Relaxed structures: AgBC4N4

In AgBC4N4, one B atom in 4 was replaced by Cu, Te or Au. All runs used one cell of 40 atoms, in which the atoms and the lattice relaxed.

AgBC4N4 (P-43m), relaxed in HSE06:
{"group": "P-43m", "cell": {"a": 5.787}, "sites": [["Ag", "1a", 0, 0, 0], ["B", "1b", 0.5, 0.5, 0.5], ["C", "4e", 0.3419, 0.3419, 0.3419], ["N", "4e", 0.2276, 0.2276, 0.2276]]}

Cu substituting for B in AgBC4N4 (P-43m), 1 in 4, relaxed in HSE06:
40
Lattice="-6.0931 -5.1475 -6.0922 6.092 -5.1471 6.0931 -6.0944 -5.1485 6.0945" pbc="T T T"
C -3.991 -6.829 -2.142
C -2.132 -3.466 -2.111
N -4.723 -6.226 -1.498
N -1.486 -4.068 -1.379
Ag -0.013 -10.269 0.008
Ag -6.079 -5.178 0.004
N -5.07 -8.526 1.016
N -1.022 -6.914 1.014
N -10.696 -9.219 1.361
N -7.455 -11.379 1.489
N -1.487 -11.271 1.486
N -4.6 -4.186 1.486
N 1.369 -4.068 1.483
C -4.337 -8.027 1.749
C -1.755 -7.415 1.747
C -8.189 -11.979 2.134
C -2.137 -11.955 2.136
C -10.05 -8.616 2.092
C -3.951 -3.501 2.136
C 2.101 -3.467 2.129
B -9.139 -7.722 3.038
Cu -3.045 -7.722 3.04
B -3.044 -2.58 3.043
C -3.953 -11.954 3.95
C 2.139 -6.828 3.985
C -2.137 -3.5 3.951
C -1.752 -8.025 4.33
C -4.335 -7.419 4.332
N -4.603 -11.269 4.6
N -1.488 -4.184 4.602
N 1.494 -6.227 4.719
N -1.018 -8.522 5.064
N -5.069 -6.921 5.066
Ag -6.08 -10.264 6.073
Ag -0.008 -5.184 6.077
N -1.493 -11.373 7.45
C -2.138 -11.975 8.183
B -3.045 -7.724 9.135
C -2.101 -8.619 10.046
N -1.37 -9.222 10.692

Cu substituting for B in AgBC4N4 (P-43m), 1 in 4, relaxed in PBEsol:
40
Lattice="-5.9757 -5.0928 -5.976 5.9761 -5.0935 5.9764 -5.9765 -5.0931 5.9771" pbc="T T T"
C -3.937 -6.757 -2.088
C -2.075 -3.435 -2.044
N -4.691 -6.167 -1.434
N -1.421 -4.027 -1.292
Ag -0.023 -10.14 0.019
Ag -5.949 -5.141 0.017
N -4.993 -8.537 0.976
N -0.978 -6.746 0.975
N -10.525 -9.115 1.281
N -7.26 -11.257 1.418
N -1.431 -11.112 1.426
N -4.537 -4.17 1.422
N 1.29 -4.027 1.416
C -4.27 -7.981 1.7
C -1.703 -7.299 1.7
C -9.871 -8.526 2.034
C -8.012 -11.848 2.072
C -2.082 -11.812 2.077
C -3.885 -3.472 2.075
C 2.041 -3.435 2.07
B -8.961 -7.641 2.984
Cu -2.987 -7.639 2.984
B -2.983 -2.55 2.979
C -3.889 -11.819 3.884
C 2.083 -6.756 3.935
C -2.078 -3.471 3.882
C -1.702 -7.982 4.268
C -4.271 -7.297 4.268
N -4.543 -11.123 4.538
N -1.425 -4.168 4.534
N 1.43 -6.166 4.687
N -0.979 -8.539 4.991
N -4.995 -6.743 4.992
Ag -5.948 -10.147 5.945
Ag -0.022 -5.139 5.946
N -1.422 -11.259 7.257
C -2.076 -11.849 8.01
B -2.987 -7.641 8.957
C -2.036 -8.526 9.866
N -1.283 -9.116 10.521

Te substituting for B in AgBC4N4 (P-43m), 1 in 4, spin-polarized, relaxed in HSE06:
40
Lattice="-5.4134 -6.0143 -6.0143 5.4139 -6.1783 6.1778 -5.4139 -6.1778 6.1783" pbc="T T T"
C -7.224 -8.166 -3.857
B -8.103 -9.102 -2.918
C -7.222 -10.036 -1.98
C -3.598 -8.174 -2.005
N -6.651 -10.733 -1.27
N -4.231 -7.494 -1.333
Ag -0.21 -12.141 0.218
Ag -5.256 -6.289 0.283
N -1.741 -6.852 0.847
N -3.884 -11.176 1.184
N -1.243 -1.454 1.446
N 1.181 -4.689 1.507
N -6.651 -13.629 1.626
N 0.993 -10.71 1.65
C -2.238 -7.588 1.583
C -3.046 -10.615 1.745
N -6.465 -7.678 1.667
C 1.815 -4.009 2.178
C -7.222 -14.339 2.323
C 1.724 -10.084 2.275
C -7.215 -8.29 2.281
Te -2.167 -9.18 3.179
B 2.666 -9.184 3.176
B -8.103 -15.277 3.258
C -7.215 -10.079 4.069
C 1.728 -8.281 4.078
C -7.224 -16.217 4.193
C -3.598 -14.364 4.185
C -3.047 -7.744 4.615
N -6.465 -10.692 4.681
N 1.001 -7.654 4.705
C -2.238 -10.776 4.772
N -4.231 -13.693 4.865
N -3.888 -7.185 5.174
N -1.741 -11.513 5.507
Ag -5.256 -12.077 6.071
Ag -0.204 -6.224 6.136
N 1.181 -10.853 7.67
C 1.815 -10.182 8.35
N -1.243 -10.914 10.906

Te substituting for B in AgBC4N4 (P-43m), 1 in 4, spin-polarized, relaxed in PBEsol:
40
Lattice="-5.3464 -5.8776 -5.8776 5.3464 -6.0757 6.0757 -5.3464 -6.0757 6.0757" pbc="T T T"
B -7.983 -8.912 -2.834
C -7.116 -9.845 -1.886
C -3.542 -7.998 -1.911
N -6.571 -10.559 -1.154
N -4.175 -7.316 -1.221
Ag -0.229 -11.886 0.268
Ag -5.191 -6.187 0.318
N -1.631 -6.703 0.834
N -3.909 -10.996 1.159
N 1.172 -4.633 1.432
N -1.223 -1.389 1.364
C -2.216 -7.416 1.547
N -6.571 -13.308 1.596
N 0.909 -10.519 1.636
C -3.03 -10.451 1.703
N -6.334 -7.52 1.652
C 1.805 -3.951 2.122
C -1.769 -2.102 2.096
C -7.116 -14.041 2.31
C 1.675 -9.904 2.251
C -7.114 -8.124 2.256
Te -2.158 -9.012 3.143
B 2.624 -9.011 3.143
B -7.983 -14.989 3.242
C -7.114 -9.898 4.03
C 1.674 -8.119 4.035
C -3.542 -14.066 4.157
N -6.334 -10.503 4.635
C -3.03 -7.572 4.582
N 0.907 -7.505 4.649
C -2.216 -10.608 4.738
N 4.123 -4.715 4.69
N -4.175 -13.376 4.839
N -3.908 -7.028 5.127
N -1.631 -11.321 5.452
Ag -5.191 -11.837 5.968
Ag -0.23 -6.137 6.018
N 1.172 -10.723 7.521
C 1.805 -10.033 8.203
C -1.769 -10.059 10.052

Au substituting for B in AgBC4N4 (P-43m), 1 in 4, relaxed in HSE06:
40
Lattice="-5.1057 -6.1433 -6.1439 5.1065 -6.1425 6.1425 -5.1049 -6.1419 6.1419" pbc="T T T"
C -3.447 -8.264 -2.165
C -6.768 -10.122 -2.127
N -4.044 -7.529 -1.518
N -6.169 -10.769 -1.393
Ag -0.069 -12.243 0.035
Ag -5.039 -6.181 0.036
N -3.28 -11.351 0.928
N -1.829 -7.073 0.928
N -1.063 -1.511 1.385
N -6.168 -13.672 1.507
N 0.927 -10.759 1.519
N -6.035 -7.665 1.52
N 1.061 -4.753 1.508
C -2.824 -10.604 1.674
C -2.286 -7.82 1.675
C -1.662 -2.157 2.119
C -6.767 -14.406 2.154
C 1.625 -10.116 2.162
C -6.735 -8.307 2.162
C 1.658 -4.018 2.156
Au -2.555 -9.212 3.067
B 2.551 -9.212 3.067
C -3.447 -14.443 4.015
C -6.735 -10.116 3.971
C 1.625 -8.307 3.971
C -2.285 -10.604 4.459
C -2.824 -7.819 4.459
N -6.035 -10.758 4.613
N 0.927 -7.664 4.614
N -4.044 -13.795 4.75
N -1.825 -11.35 5.205
N -3.28 -7.073 5.206
Ag -5.039 -12.242 6.096
Ag -0.069 -6.181 6.098
N 1.062 -10.77 7.527
C 1.66 -10.122 8.261
B -2.554 -9.211 9.209
B 2.552 -9.211 9.21
C -1.661 -10.161 10.12
N -1.063 -10.895 10.767

Au substituting for B in AgBC4N4 (P-43m), 1 in 4, relaxed in PBEsol:
40
Lattice="-5.0395 -6.0219 -6.0214 5.039 -6.0225 6.0225 -5.04 -6.023 6.023" pbc="T T T"
C -6.676 -9.941 -2.061
C -3.407 -8.077 -2.104
N -3.993 -7.32 -1.45
N -6.091 -10.594 -1.303
Ag -0.084 -11.992 0.048
Ag -4.963 -6.072 0.049
N -3.313 -11.158 0.88
N -1.73 -6.901 0.878
N -1.053 -1.448 1.294
N -6.093 -13.34 1.448
N 1.049 -4.721 1.446
N 0.86 -10.572 1.475
N -5.912 -7.494 1.471
C -2.808 -10.417 1.619
C -2.233 -7.642 1.619
C -6.678 -14.098 2.102
C 1.585 -9.933 2.113
C -6.635 -8.134 2.11
C 1.634 -3.962 2.099
C -1.638 -2.102 2.052
Au -2.52 -9.029 3.006
B 2.516 -9.033 3.01
B 2.518 -3.008 3.009
C -6.628 -9.93 3.907
C 1.585 -8.136 3.909
C -3.406 -14.146 3.962
C -2.235 -10.417 4.394
C -2.808 -7.643 4.394
N -5.901 -10.567 4.544
N 0.86 -7.498 4.548
N -3.991 -13.492 4.72
N -1.733 -11.158 5.135
N -3.313 -6.903 5.135
Ag -4.958 -11.992 5.969
Ag -0.084 -6.071 5.969
N 1.046 -10.595 7.32
C 1.632 -9.942 8.077
B 2.517 -9.033 9.029
C -1.637 -9.985 9.941
N -1.052 -10.743 10.594
